Crystal record: Ba2ZnSi (Amm2)

Ba2ZnSi was derived from Ba2AlSi (Amm2) by replacing Al by Zn.

Structure relaxed by r2SCAN in our DFT code. Relaxed separately: PBEsol (our DFT code) and the machine-learned potential SevenNet-0.

Computing times, on virtual CPUs of a shared AMD EPYC server
Method | k-points | One run
r2SCAN (our DFT code) | 8×8×8 | 76 s on 1 CPU
PBEsol (our DFT code) | 8×8×8 | 37 s on 1 CPU
LAK (VASP) | 8×8×8 | not given
HSE06 (VASP) | 8×8×8 | not given
SevenNet-0 | n/a | under 1 s on 1 CPU
One run is the wall time to compute the 4-atom cell from scratch, at fixed geometry with those k-points, plus any analysis of its bands, orbitals and charges, which differs between methods. HSE06 (VASP) takes its exact exchange from every second k-point along each axis.

The plasma energy is the unscreened one, from the bands' slopes on the Fermi surface, which was sampled on a fine grid of its own, and not on the k-mesh. It is not the plasmon's energy, which is shifted by transitions between bands. Among metals that have been measured, Drude fits to optical data mostly come within 10% of such values for simple and noble metals. They are up to about 40% lower for transition metals and their compounds, and lower still for strongly correlated ones. The mean over directions is a root mean square. The product ρλ of resistivity and mean free path follows from the Fermi surface alone, which was sampled on a fine grid of its own, and not on the k-mesh. It assumes one mean free path λ for all electrons, and gives neither ρ nor λ by itself. The smaller it is, the less resistivity a thin film's or wire's surfaces add. As a guide to real films it is rough: among metals that have been measured, fits to resistivity against thickness match it for some, and are larger for most, at times tenfold. The mean over directions is a harmonic one.

Method | Formation energy (eV/atom) | Volume per atom (Å³) | Drude plasma energy (mean over directions), in eV | Resistivity times mean free path, ρλ (mean over directions), in 10⁻¹⁶ Ω m²
r2SCAN | −0.344 | 33.85 | n/a | n/a
PBEsol | −0.290 | 31.58 | 1.58 | 50.9
SevenNet-0 | −0.407 | 34.54 | n/a | n/a

It has no band gap in r2SCAN.

At 0 K, r2SCAN finds no imaginary vibration in a supercell of 48 atoms.

The crystal is orthorhombic, Amm2 (No. 38), with a = 4.432 Å, b = 4.853 Å, c = 12.590 Å. Its sites are Zn 2a (0, 0, 0.3118); Si 2b (1/2, 0, 0.4161); Ba 2a (0, 0, 0.9988), 2b (1/2, 0, 0.7172).